Crystal record: CsNa2I3 (P-3m1)

This crystal was derived from CsK2Cl3 (P-3m1) by replacing Cl by I, then replacing K by Na.

How was it computed?
Our DFT code relaxed the cell in HSE06, with our DFT code's soft PAW datasets, plane waves to 420 eV, Gaussian smearing of 0.02 eV. A copy was also relaxed with r2SCAN (our DFT code) and the machine-learned potential PET-OMAD-S.

Computing times, on virtual CPUs of a shared AMD EPYC server
Method | k-points | One run
HSE06 (our DFT code) | 5×5×2 | 47 s on 2 CPUs
r2SCAN (our DFT code) | 5×5×2 | 26 s on 1 CPU
rSCAN (VASP) | 5×5×2 | not given
PBEsol0 (our DFT code) | 4×4×2 | 66 s on 1 CPU
HSE06+BSE (VASP) | 5×5×2 | not given
PET-OMAD-S | n/a | under 1 s on 1 CPU
One run is the wall time to compute the 6-atom cell from scratch, at fixed geometry with those k-points, plus any analysis of its bands, orbitals and charges, which differs between methods. Semilocal runs correct the energies, forces and stresses of PBEsol0 (our DFT code) for a coarse k-mesh, and a single run's time leaves them out. The time of a method with +BSE in its name includes its semilocal bands and screening, but not the run whose gap it borrows.

Spin-orbit coupling is left out of the properties listed below, though the crystal holds I. The formation energy's elemental references include the I2 molecule.

Where are the atoms?
The crystal is trigonal (P-3m1). Its primitive cell in extended XYZ format, in Å:
6
Lattice="4.8354 0 0 -2.4177 4.1875 0 0 0 12.2586" pbc="T T T"
I 0 0 6.129
I 0 2.792 9.689
I 2.418 1.396 2.569
Na 0 2.792 4.336
Na 2.418 1.396 7.923
Cs 0 0 0

Cs has 6 I at 3.79 Å; Na has 6 I at 3.30 to 3.32 Å.

What does the calculation predict?
Band gap (eV): HSE06 gives 4.45, r2SCAN gives 4.10
Formation energy (eV/atom): HSE06 gives −1.538, r2SCAN gives −1.669, PET-OMAD-S gives −1.449
Volume per atom (Å³): HSE06 gives 41.37, r2SCAN gives 40.81, PET-OMAD-S gives 39.28
Bulk modulus (GPa): PET-OMAD-S gives 13
Harmonic-mean electron mass (m_e): r2SCAN gives 0.342
Harmonic-mean hole mass (m_e): r2SCAN gives 1.09

In HSE06 the gap is direct. Local-orbital LDA in the program SIESTA disagrees on the harmonic-mean hole mass, giving 0.72 m_e. TM in the program VASP has no result, as its relaxation didn't settle in 14 steps. Excitons were added by the Bethe-Salpeter equation (HSE06+BSE, in VASP), on r2SCAN bands moved rigidly to the gap of HSE06. The equation's k-mesh and limited bands can put its refractive index 5% off, or 10% near the absorption edge. HSE06's gap is often 1 to 3 eV too narrow in a wide-gap crystal, and about 1 eV in a thin film, which puts the excitons too low by as much, and an index up to 15% too high. In HSE06+BSE, the mean refractive index at 589 nm is 2.03.

What is known of its stability?
At 0 K, HSE06 finds no imaginary vibration at the zone centre.